Computed properties of HfNiSi (I4/mmm)

HfNiSi was modelled from ZrNiSi (I4/mmm) by replacing Zr by Hf.

Method
The geometry is from r2SCAN (our DFT code, 500 eV cutoff) under symmetry constraints. Values from PBEsol (our DFT code) follow a separate relaxation.

Computing times, on virtual CPUs of a shared AMD EPYC server
Method | k-points | One run
r2SCAN (our DFT code) | 11×11×11 | 77 s on 1 CPU
PBEsol (our DFT code) | 11×11×11 | 43 s on 1 CPU
TM (VASP) | 11×11×11 | not given
MS2 (VASP) | 11×11×11 | not given
HSE06 (our DFT code) | 9×9×9 | 40 s on 8 CPUs
HSEsol+SOC (our DFT code) | 9×9×9 | 2.5 min on 16 CPUs
PBEsol+DMFT (w2dynamics) | 12×12×12 | not given
One run is the wall time to compute the 6-atom cell from scratch, at fixed geometry with those k-points, plus any analysis of its bands, orbitals and charges, which differs between methods. DMFT's k-points and times are for primitive cells, which can have fewer atoms, and one run covers its bands and all the iterations of its loop.

The properties listed below are for a state with no moment on Ni. The plasma energy is the unscreened one, from the bands' slopes on the Fermi surface, which was sampled on a fine grid of its own, and not on the k-mesh. It is not the plasmon's energy, which is shifted by transitions between bands. Among metals that have been measured, Drude fits to optical data mostly come within 10% of such values for simple and noble metals. They are up to about 40% lower for transition metals and their compounds, and lower still for strongly correlated ones. The mean over directions is a root mean square, and can be far from the value in any one direction: here the values in the basal plane and along c differ by a factor of up to 1.6. Spin-orbit coupling can matter with Hf: in tests on metals with 5d elements, it lowered the plasma energy by 5% typically and 17% at most. The resistivity is only the part that phonons cause in a perfect, ordered crystal, by the Boltzmann equation with harmonic phonons and no thermal expansion. In tests, half of 74 compounds measured 1.1 to 2 times r2SCAN's value, or 1.2 to 2.1 times PBEsol's, in part from their defects. A quarter measured more, carbides often several times as much, and a few about a third less than was computed. Spin-orbit coupling is left out, and can matter with Hf: in tests with Ta, W, Re, Ir and Pt, leaving it out put the resistivity 4 to 36% low. The mean over directions is the inverse of the mean conductivity, and is near a polycrystal's value.

Structure
The crystal is tetragonal (I4/mmm). Its primitive cell in POSCAR format:
HfNiSi
1.0
0 -3.6985 0
-3.6985 0 0
1.8493 -1.8493 -6.4142
Si Ni Hf
2 2 2
Direct
0.3868 0.6132 0.2264
0.6132 0.3868 0.7736
0.5 0 0
0 0.5 0
0.17 0.83 0.6601
0.83 0.17 0.3399

Properties
Formation energy (eV/atom): r2SCAN gives −0.828, PBEsol gives −0.870
Volume per atom (Å³): r2SCAN gives 14.62, PBEsol gives 14.44
Resistivity from phonons at 300 K (mean over directions), in μΩ cm: r2SCAN gives 19.1, PBEsol gives 19.1
Drude plasma energy (mean over directions), in eV: r2SCAN gives 4.26, PBEsol gives 4.16

It has no band gap in r2SCAN, and the states at the Fermi level are mainly Ni d and Hf d. It has none in HSE06 or HSEsol+SOC either. Dynamical mean-field theory (PBEsol+DMFT in w2dynamics; U = 8.5 eV and J = 0.93 eV on Ni d) describes the paramagnet at 600 K. Such results depend on U and J. The paramagnet is a Fermi liquid. It has a mass enhancement of 1.2 and no large unscreened d moment.

Stability
At 0 K, r2SCAN finds no imaginary vibration in a supercell of 384 atoms.